Computed properties of ScNbN2O (Cc)

This crystal was modelled from AlNbN2O (Cc; itself made from Si2N2O by substitution) by replacing Al by Sc.

How was it computed?
PBEsol: plane-wave DFT (VASP), gave the structure
MACE-MPA-0: machine-learned potential, relaxed for itself

Computing times, on virtual CPUs of a shared server
Method | k-points | Work | Runs | Total CPU time
PBEsol (VASP) | 6×6×6 | 6 cells of 10 atoms, relaxed | 69 | 4.1 h
revTPSS (VASP) | 6×6×6 | 6 cells of 10 atoms, fixed geometry | 33 | 4.3 h
MACE-MPA-0 | n/a | 6 cells of 10 atoms, relaxed, some with phonons and elastic constants | 307 | 4.9 min
This crystal was computed as one of a series. A total includes any relaxation, mostly from another method's geometry, and further runs for band edges, spin states, other properties or references, whose cells and meshes can differ.

Where are the atoms?
The crystal is monoclinic, Cc (No. 9), with a = 10.631 Å, b = 6.170 Å, c = 5.733 Å, β = 91.6°. Its sites are N 4a (0.2339, 0.109, 0.621), 4a (0.2707, 0.411, 0.081); O 4a (0.4946, 0.699, 0.246); Sc 4a (0.1781, 0.170, 0.280); Nb 4a (0.3227, 0.660, 0.265). Sc has 3 N at 2.04 to 2.13 and 1 O at 1.96 Å; Nb has 3 N at 1.88 to 1.96 and 1 O at 1.85 Å.

What is known of its stability?
At 0 K, MACE-MPA-0 finds it unstable against strain.

What does the calculation predict?
Property | PBEsol | MACE-MPA-0
Band gap (eV) | 2.74 | n/a
Formation energy (eV/atom) | −1.799 | −1.729
Volume per atom (Å³) | 18.80 | 19.57
Harmonic-mean electron mass (m_e) | 0.973 | n/a
Harmonic-mean hole mass (m_e) | 1.92 | n/a

In PBEsol the gap is indirect; the valence edge is mainly N p and O p; the conduction edge is mainly Nb d and Sc d.